Relaxed structures: Na2WO4

In Na2WO4, every Na atom was replaced by Li, K or Rb. Each began in the structure of Na2WO4, and the atoms and the lattice relaxed within its symmetry.

Na2WO4 (Fd-3m), relaxed in PBE (Quantum ESPRESSO):
{"group": "Fd-3m", "origin": 2, "cell": {"a": 9.251}, "sites": [["Na", "16c", 0, 0, 0], ["O", "32e", 0.0129, 0.0129, 0.7371], ["W", "8b", 0.125, 0.125, 0.625]]}

Li2WO4 (Fd-3m), relaxed in PBE (Quantum ESPRESSO):
{"group": "Fd-3m", "origin": 2, "cell": {"a": 8.54}, "sites": [["Li", "16d", 0, 0, 0.5], ["O", "32e", 0.0036, 0.0036, 0.2464], ["W", "8a", 0.125, 0.125, 0.125]]}
